Relaxed structures: Cd2ZnTe3

Films of Cd2ZnTe3 with (010) faces were cut to different thicknesses. Each has the bulk's composition, and bare surfaces. Indices refer to the conventional cell of the ordered crystal (Cc). On the cubic axes of the simpler crystal in which Zn and Cd aren't told apart, (010) is of the type {110}. The in-plane lattice was held at the bulk's, and all atoms relaxed.

The (010) surface of Cd2ZnTe3 (Cc), 6.7 Å film, relaxed in HSE06:
12
Lattice="7.8461 -0.0009 0 -2.5944 7.4175 0 0 0 17.7168" pbc="T T F"
Te 2.632 1.056 6.378
Te 5.133 4.589 6.377
Zn 2.841 3.56 7.045
Cd -2.383 7.272 7.038
Te 1.206 4.725 8.72
Cd 3.697 0.165 8.859
Cd 6.323 3.874 8.858
Te 6.426 1.015 8.997
Cd 2.837 3.562 10.678
Zn -2.379 7.27 10.672
Te 2.508 0.88 11.339
Te 5.258 4.765 11.339

The (010) surface of Cd2ZnTe3 (Cc), 6.7 Å film, relaxed in PBEsol:
12
Lattice="7.7507 0 0 -2.5621 7.3288 0 0 0 17.7168" pbc="T T F"
Te 2.609 1.043 6.388
Te 5.075 4.527 6.385
Zn 2.816 3.513 7.089
Cd -2.338 7.174 7.101
Te 1.176 4.679 8.709
Cd 3.632 0.178 8.86
Cd 6.226 3.842 8.857
Te 6.333 1.015 9.008
Cd 2.819 3.509 10.616
Zn -2.341 7.177 10.628
Te 2.481 0.862 11.332
Te 5.204 4.708 11.328

The (010) surface of Cd2ZnTe3 (Cc), 6.7 Å film, relaxed in r2SCAN:
12
Lattice="7.8222 0.0026 0 -2.5832 7.4006 0 0 0 17.7168" pbc="T T F"
Te 2.626 1.063 6.373
Te 5.114 4.578 6.371
Zn 2.845 3.546 7.06
Cd -2.363 7.248 7.073
Te 1.201 4.718 8.696
Cd 3.674 0.175 8.859
Cd 6.293 3.877 8.858
Te 6.404 1.019 9.021
Cd 2.839 3.549 10.644
Zn -2.358 7.245 10.657
Te 2.494 0.876 11.346
Te 5.246 4.764 11.344

The (010) surface of Cd2ZnTe3 (Cc), 13.5 Å film, relaxed in HSE06:
24
Lattice="7.8461 -0.0009 0 -2.5944 7.4175 0 0 0 24.4576" pbc="T T F"
Te 2.675 1.027 6.328
Te 5.157 4.572 6.272
Zn 2.924 3.507 7.082
Cd -2.299 7.208 7.08
Cd 6.444 3.774 8.643
Cd 3.829 0.088 8.718
Te 1.294 4.659 8.752
Te 6.515 0.964 9.012
Te 5.196 4.8 11.025
Te 2.481 0.906 11.133
Cd 2.555 3.758 11.15
Zn 7.771 0.052 11.206
Zn 3.848 0.052 13.252
Te 6.404 0.905 13.325
Cd 6.478 3.757 13.308
Te 1.273 4.8 13.432
Te 2.592 0.964 15.446
Cd 7.752 0.088 15.74
Te 5.217 4.658 15.706
Cd 2.521 3.775 15.815
Zn -0.999 3.508 17.375
Cd 1.624 7.208 17.377
Te 6.598 1.027 18.13
Te 1.234 4.572 18.186

The (010) surface of Cd2ZnTe3 (Cc), 13.5 Å film, relaxed in PBEsol:
24
Lattice="7.7507 0 0 -2.5621 7.3288 0 0 0 24.4576" pbc="T T F"
Te 5.097 4.511 6.316
Te 2.653 1.015 6.376
Zn 2.902 3.457 7.165
Cd -2.251 7.108 7.175
Cd 6.355 3.737 8.678
Cd 3.772 0.094 8.758
Te 1.275 4.606 8.794
Te 6.43 0.958 9.065
Te 5.132 4.751 11.035
Te 2.442 0.893 11.145
Zn 7.673 0.056 11.224
Cd 2.522 3.713 11.163
Zn 3.798 0.056 13.234
Te 6.318 0.893 13.313
Cd 6.398 3.713 13.294
Te 1.257 4.751 13.423
Te 2.555 0.958 15.392
Cd 7.648 0.094 15.7
Te 5.15 4.606 15.664
Cd 2.48 3.737 15.78
Zn -0.973 3.457 17.293
Cd 1.624 7.108 17.283
Te 6.529 1.015 18.082
Te 1.221 4.511 18.142

The (010) surface of Cd2ZnTe3 (Cc), 13.5 Å film, relaxed in r2SCAN:
24
Lattice="7.8222 0.0026 0 -2.5832 7.4006 0 0 0 24.4576" pbc="T T F"
Te 2.672 1.033 6.329
Te 5.138 4.56 6.269
Zn 2.931 3.491 7.104
Cd -2.275 7.182 7.115
Cd 6.419 3.775 8.645
Cd 3.81 0.094 8.725
Te 1.296 4.648 8.744
Te 6.495 0.968 9.034
Te 5.182 4.802 11.028
Te 2.464 0.9 11.14
Cd 2.546 3.75 11.147
Zn 7.743 0.057 11.213
Zn 3.832 0.055 13.244
Te 6.375 0.902 13.317
Cd 6.457 3.752 13.311
Te 1.271 4.801 13.429
Te 2.584 0.966 15.424
Cd 7.721 0.095 15.732
Te 5.207 4.649 15.714
Cd 2.508 3.773 15.813
Cd 1.636 7.183 17.343
Zn -0.98 3.49 17.354
Te 6.583 1.034 18.129
Te 1.227 4.559 18.188

The (010) surface of Cd2ZnTe3 (Cc), 20.2 Å film, relaxed in HSE06:
36
Lattice="7.8461 -0.0009 0 -2.5944 7.4175 0 0 0 31.1984" pbc="T T F"
Te 5.189 4.548 6.238
Te 2.707 1.007 6.295
Zn 2.949 3.491 7.035
Cd -2.273 7.189 7.025
Cd 6.463 3.762 8.622
Cd 3.847 0.076 8.698
Te 1.315 4.646 8.697
Te 6.538 0.946 8.951
Te 5.224 4.78 11.011
Zn 7.795 0.034 11.134
Te 2.504 0.889 11.116
Cd 2.582 3.74 11.081
Te 6.41 0.902 13.234
Zn 3.865 0.04 13.258
Cd 6.493 3.747 13.326
Te 1.284 4.79 13.351
Te 2.639 0.925 15.466
Cd 7.8 0.04 15.553
Cd 2.58 3.749 15.646
Te 5.265 4.634 15.732
Te 6.504 1.081 17.848
Cd 3.868 0.039 17.873
Zn 6.49 3.748 17.94
Te 1.19 4.612 17.964
Cd 7.802 0.03 20.118
Zn 2.575 3.743 20.065
Te 5.13 4.598 20.082
Te 2.598 1.072 20.188
Te 1.318 4.655 22.247
Te 6.535 0.937 22.501
Cd 6.472 3.784 22.501
Cd 3.837 0.053 22.576
Cd 2.948 3.48 24.173
Zn -2.272 7.2 24.163
Te 5.332 4.716 24.904
Te 2.563 0.84 24.96

The (010) surface of Cd2ZnTe3 (Cc), 20.2 Å film, relaxed in PBEsol:
36
Lattice="7.7507 0 0 -2.5621 7.3288 0 0 0 31.1984" pbc="T T F"
Te 5.13 4.485 6.323
Te 2.688 0.993 6.384
Zn 2.927 3.441 7.156
Cd -2.223 7.089 7.157
Cd 6.373 3.725 8.7
Cd 3.791 0.082 8.782
Te 1.295 4.593 8.775
Te 6.455 0.94 9.041
Cd 2.55 3.694 11.129
Te 5.16 4.732 11.063
Zn 7.697 0.038 11.19
Te 2.466 0.877 11.173
Zn 3.816 0.04 13.281
Te 6.325 0.89 13.26
Cd 6.413 3.703 13.354
Te 1.268 4.74 13.376
Te 2.609 0.914 15.46
Cd 7.703 0.042 15.552
Cd 2.546 3.706 15.646
Te 5.203 4.578 15.738
Cd 3.818 0.038 17.844
Te 6.425 1.075 17.822
Zn 6.41 3.705 17.917
Te 1.168 4.555 17.939
Zn 2.541 3.703 20.009
Te 5.06 4.541 20.026
Cd 7.706 0.03 20.07
Te 2.566 1.067 20.135
Te 1.298 4.605 22.157
Te 6.451 0.929 22.423
Cd 6.385 3.746 22.417
Cd 3.779 0.061 22.498
Cd 2.933 3.424 24.041
Zn -2.229 7.105 24.042
Te 5.283 4.658 24.814
Te 2.536 0.821 24.876

The (010) surface of Cd2ZnTe3 (Cc), 20.2 Å film, relaxed in r2SCAN:
36
Lattice="7.8222 0.0026 0 -2.5832 7.4006 0 0 0 31.1984" pbc="T T F"
Te 5.17 4.536 6.241
Te 2.706 1.012 6.303
Zn 2.956 3.475 7.062
Cd -2.248 7.162 7.065
Cd 6.438 3.762 8.632
Cd 3.828 0.082 8.715
Te 1.317 4.635 8.693
Te 6.519 0.949 8.977
Te 5.21 4.783 11.02
Zn 7.767 0.039 11.147
Te 2.487 0.884 11.133
Cd 2.574 3.732 11.081
Te 6.382 0.899 13.233
Zn 3.85 0.04 13.258
Cd 6.474 3.742 13.333
Te 1.284 4.789 13.352
Te 2.636 0.924 15.455
Cd 7.774 0.045 15.55
Cd 2.572 3.744 15.648
Te 5.255 4.625 15.744
Te 6.486 1.09 17.846
Cd 3.854 0.04 17.865
Zn 6.47 3.742 17.941
Te 1.18 4.598 17.966
Cd 7.776 0.033 20.117
Zn 2.564 3.738 20.052
Te 5.106 4.586 20.066
Te 2.591 1.081 20.178
Te 1.317 4.648 22.221
Te 6.52 0.936 22.505
Cd 6.448 3.784 22.484
Cd 3.818 0.06 22.567
Cd 2.955 3.463 24.134
Zn -2.246 7.174 24.136
Te 5.325 4.713 24.895
Te 2.551 0.834 24.957
